Relaxed structures: AgInTe2

Biaxial strain was applied to AgInTe2 in the (100) plane. Positive strain is tensile. The atoms and the rest of the lattice relaxed, so that the only stress is the imposed one.

AgInTe2 (I-42d), relaxed in HSE06 (VASP):
{"group": "I-42d", "cell": {"a": 6.53, "c": 12.828}, "sites": [["Ag", "4a", 0, 0, 0], ["In", "4b", 0, 0, 0.5], ["Te", "8d", 0.2496, 0.75, 0.125]]}

AgInTe2 (I-42d), -0.5% biaxial strain in the (100) plane, relaxed in HSE06 (VASP):
{"group": "I2_12_12_1", "cell": {"a": 6.497, "b": 6.573, "c": 12.765}, "sites": [["Ag", "4c", 0, 0.25, 0.6247], ["In", "4c", 0, 0.25, 0.1253], ["Te", "4a", 0.249, 0.5, 0.75], ["Te", "4b", 0.25, 0.0002, 0]]}

AgInTe2 (I-42d), -0.5% biaxial strain in the (100) plane, relaxed in PBEsol (VASP):
{"group": "I2_12_12_1", "cell": {"a": 6.399, "b": 6.475, "c": 12.706}, "sites": [["Ag", "4c", 0, 0.25, 0.6248], ["In", "4c", 0, 0.25, 0.1252], ["Te", "4a", 0.2406, 0.5, 0.75], ["Te", "4b", 0.25, 0.0083, 0.5]]}

AgInTe2 (I-42d), -0.5% biaxial strain in the (100) plane, relaxed in r2SCAN (VASP):
{"group": "I2_12_12_1", "cell": {"a": 6.482, "b": 6.559, "c": 12.774}, "sites": [["Ag", "4c", 0, 0.25, 0.6247], ["In", "4c", 0, 0.25, 0.1252], ["Te", "4a", 0.2459, 0.5, 0.75], ["Te", "4b", 0.25, 0.003, 0.5]]}

AgInTe2 (I-42d), +0.5% biaxial strain in the (100) plane, relaxed in HSE06 (VASP):
{"group": "I2_12_12_1", "cell": {"a": 6.488, "b": 6.562, "c": 12.894}, "sites": [["Ag", "4c", 0, 0.25, 0.6247], ["In", "4c", 0, 0.25, 0.1252], ["Te", "4a", 0.2491, 0, 0.75], ["Te", "4b", 0.25, 0.4997, 0]]}

AgInTe2 (I-42d), +0.5% biaxial strain in the (100) plane, relaxed in PBEsol (VASP):
{"group": "I2_12_12_1", "cell": {"a": 6.386, "b": 6.463, "c": 12.834}, "sites": [["Ag", "4c", 0, 0.25, 0.6248], ["In", "4c", 0, 0.25, 0.1252], ["Te", "4a", 0.2405, 0, 0.75], ["Te", "4b", 0.25, 0.4915, 0.5]]}

AgInTe2 (I-42d), +0.5% biaxial strain in the (100) plane, relaxed in r2SCAN (VASP):
{"group": "I2_12_12_1", "cell": {"a": 6.471, "b": 6.548, "c": 12.903}, "sites": [["Ag", "4c", 0, 0.25, 0.6247], ["In", "4c", 0, 0.25, 0.1253], ["Te", "4a", 0.2458, 0, 0.75], ["Te", "4b", 0.25, 0.4971, 0.5]]}

AgInTe2 (I-42d), +1% biaxial strain in the (100) plane, relaxed in HSE06 (VASP):
{"group": "I2_12_12_1", "cell": {"a": 6.446, "b": 6.595, "c": 12.958}, "sites": [["Ag", "4c", 0, 0.25, 0.6244], ["In", "4c", 0, 0.25, 0.1255], ["Te", "4a", 0.2486, 0, 0.75], ["Te", "4b", 0.25, 0.4991, 0]]}

AgInTe2 (I-42d), +1% biaxial strain in the (100) plane, relaxed in PBEsol (VASP):
{"group": "I2_12_12_1", "cell": {"a": 6.342, "b": 6.495, "c": 12.898}, "sites": [["Ag", "4c", 0, 0.25, 0.6246], ["In", "4c", 0, 0.25, 0.1254], ["Te", "4a", 0.2399, 0, 0.75], ["Te", "4b", 0.25, 0.492, 0.5]]}

AgInTe2 (I-42d), +1% biaxial strain in the (100) plane, relaxed in r2SCAN (VASP):
{"group": "I2_12_12_1", "cell": {"a": 6.427, "b": 6.58, "c": 12.967}, "sites": [["Ag", "4c", 0, 0.25, 0.6244], ["In", "4c", 0, 0.25, 0.1255], ["Te", "4a", 0.2453, 0, 0.75], ["Te", "4b", 0.25, 0.4976, 0.5]]}

AgInTe2 (I-42d), +1% biaxial strain in the (100) plane, other dimensions held, relaxed in HSE06 (VASP):
{"group": "I2_12_12_1", "cell": {"a": 6.53, "b": 6.595, "c": 12.958}, "sites": [["Ag", "4c", 0, 0.25, 0.6248], ["In", "4c", 0, 0.25, 0.1252], ["Te", "4a", 0.2499, 0, 0.25], ["Te", "4b", 0.25, 0.4989, 0]]}

AgInTe2 (I-42d), +1% biaxial strain in the (100) plane, other dimensions held, relaxed in PBEsol (VASP):
{"group": "I2_12_12_1", "cell": {"a": 6.431, "b": 6.495, "c": 12.898}, "sites": [["Ag", "4c", 0, 0.25, 0.6249], ["In", "4c", 0, 0.25, 0.1251], ["Te", "4a", 0.241, 0, 0.75], ["Te", "4b", 0.25, 0.4919, 0.5]]}

AgInTe2 (I-42d), +1% biaxial strain in the (100) plane, other dimensions held, relaxed in r2SCAN (VASP):
{"group": "I2_12_12_1", "cell": {"a": 6.515, "b": 6.58, "c": 12.967}, "sites": [["Ag", "4c", 0, 0.25, 0.6248], ["In", "4c", 0, 0.25, 0.1252], ["Te", "4a", 0.2467, 0, 0.75], ["Te", "4b", 0.25, 0.4977, 0.5]]}
